Crystal record: RhPtNi2 (P4mm)

The starting structure is a calculated one from the Alexandria database (agm003183488).

How was it computed?
PBEsol: plane-wave DFT (VASP), gave the structure
PET-OMat-S: machine-learned potential, relaxed for itself
r2SCAN: meta-GGA DFT (VASP), at the PBEsol geometry

Computing times, on virtual CPUs of a shared Intel Xeon server
Method | k-points | One run
PBEsol (VASP) | 14×14×6 | not given
r2SCAN (VASP) | 14×14×6 | not given
mBEEF (VASP) | 14×14×6 | not given
PET-OMat-S | n/a | under 1 s on 1 CPU
PBEsol+DMFT (w2dynamics) | 14×14×6 | 12 min on 8 CPUs
One run is the wall time to compute the 4-atom cell from scratch, at fixed geometry with those k-points, plus any analysis of its bands, orbitals and charges, which differs between methods. DMFT's k-points and times are for primitive cells, which can have fewer atoms, and one run covers its bands and all the iterations of its loop.

The density of states is a broadened average over interpolated bands, and can be 20% or more from the value at the Fermi level itself. Bulk RhPtNi2 was computed with parallel spins. At its relaxed geometry under PBEsol, the lower of two antiparallel starts ends within 15 meV per magnetic atom, so the true order is left open.

Where are the atoms?
{"space_group": "P4mm (No. 99)", "abc_angstrom": [2.666, 2.666, 6.984], "angles": [90, 90, 90], "sites": [["Ni", "1a", 0, 0, 0.002], ["Ni", "1b", 0.5, 0.5, 0.222], ["Rh", "1a", 0, 0, 0.4627], ["Pt", "1b", 0.5, 0.5, 0.7454]]}

What does the calculation predict?
Property | PBEsol | PET-OMat-S | r2SCAN
Formation energy (eV/atom) | 0.018 | 0.008 | n/a
Spin moment per atom (μB) | 0.35 | n/a | 0.72
Volume per atom (Å³) | 12.41 | 12.92 | n/a
Bulk modulus (GPa) | n/a | 211 | n/a
Density of states at E_F (states/eV per atom) | 1.82 | n/a | 1.17
Highest phonon at Γ (cm⁻¹) | 263 | 250 | n/a

It has no band gap in PBEsol, and the states at the Fermi level are mainly Ni d and Rh d. In Quantum ESPRESSO, PBEsol gives a spin moment per atom of 0.44 μB. Dynamical mean-field theory (PBEsol+DMFT in w2dynamics; U = 8.5 eV and J = 0.93 eV on Ni d; U = 4.5 eV and J = 0.67 eV on Rh d) describes the paramagnet at 600 K. Such results depend on U and J. The paramagnet is a Fermi liquid. It has a mass enhancement of 1.7 and no large unscreened d moment.

What is known of its stability?
At 0 K, PBEsol finds no imaginary vibration at the zone centre.